Computed properties of Mn2Fe2CoPd2Ni (Fmmm)

Mn2Fe2CoPd2Ni was built from Fe4CoPd2Ni (I4/mmm; itself made from CoFe by substitution) by replacing 50% of the Fe by Mn in an ordered pattern.

Our DFT code relaxed the cell in PBEsol, with our DFT code's soft PAW datasets, plane waves to 420 eV, Gaussian smearing of 0.1 eV. That geometry also served for the hybrid HSE06 (our DFT code) and r2SCAN (VASP). A copy was also relaxed with the machine-learned potential MACE-MPA-0.

Computing times, on virtual CPUs of a shared AMD EPYC server
Method | k-points | One run
PBEsol (our DFT code) | 10×10×10 | 74 s on 2 CPUs
r2SCAN (VASP) | 10×10×10 | not given
HISS (our DFT code) | 8×8×8 | 70 s on 16 CPUs
HSE06 (our DFT code) | 8×8×8 | 60 s on 16 CPUs
MACE-MPA-0 | n/a | under 1 s on 1 CPU
PBEsol+DMFT (w2dynamics) | 8×8×8 | not given
One run is the wall time to compute the 8-atom cell from scratch, at fixed geometry with those k-points, plus any analysis of its bands, orbitals and charges, which differs between methods. DMFT's k-points and times are for primitive cells, which can have fewer atoms, and one run covers its bands and all the iterations of its loop.

The formation energy's elemental references include antiferromagnetic fcc Mn. HSE06 tends to make a metal's bands too wide and its moments too large, so a GGA is often nearer to measurement. The density of states is a broadened average over interpolated bands, and can be 20% or more from the value at the Fermi level itself. Bulk Mn2Fe2CoPd2Ni was computed with parallel spins. At its relaxed geometry under PBEsol, one antiparallel start ends within 15 meV per magnetic atom, so the true order is left open. A review of the runs doubts the density of states and formation energy from HISS (our DFT code) and HSE06 (our DFT code), as the run may have ended in a false, metastable or unconverged electronic or spin state.

The crystal is orthorhombic, Fmmm (No. 69), with a = 6.974 Å, b = 7.474 Å, c = 7.649 Å. Its sites are Mn 8d (1/4, 0, 1/4); Fe 8e (1/4, 1/4, 0); Co 4b (0, 0, 1/2); Ni 4a (0, 0, 0); Pd 8c (0, 1/4, 1/4).

At 0 K, MACE-MPA-0 finds no imaginary vibration in a supercell of 64 atoms. In PBEsol it is unstable against its elements.

Property | PBEsol | HSE06 | MACE-MPA-0 | r2SCAN
Formation energy (eV/atom) | 0.090 | n/a | −0.005 | n/a
Spin moment per atom (μB) | 1.88 | 2.23 | n/a | 2.08
Volume per atom (Å³) | 12.46 | n/a | 13.12 | n/a
Bulk modulus (GPa) | 154 | n/a | 149 | n/a
Density of states within 0.4 eV of E_F (states/eV per atom) | 1.16 | 0.35 | n/a | 0.64
Shear modulus (GPa) | 60 | n/a | 70 | n/a

It has no band gap in PBEsol. It has none in HISS or HSE06 either. Dynamical mean-field theory (PBEsol+DMFT in w2dynamics; U = 7.3 eV and J = 0.88 eV on Co d; U = 6.6 eV and J = 0.82 eV on Fe d; U = 6 eV and J = 0.76 eV on Mn d; U = 8.5 eV and J = 0.93 eV on Ni d; U = 5.1 eV and J = 0.7 eV on Pd d) describes the paramagnet at 600 K. Such results depend on U and J. The paramagnet is a bad metal, in which d electrons of Mn and Fe scatter too strongly to form quasiparticles, so it has no mass enhancement. It has unscreened d moments of up to 3.6 μB.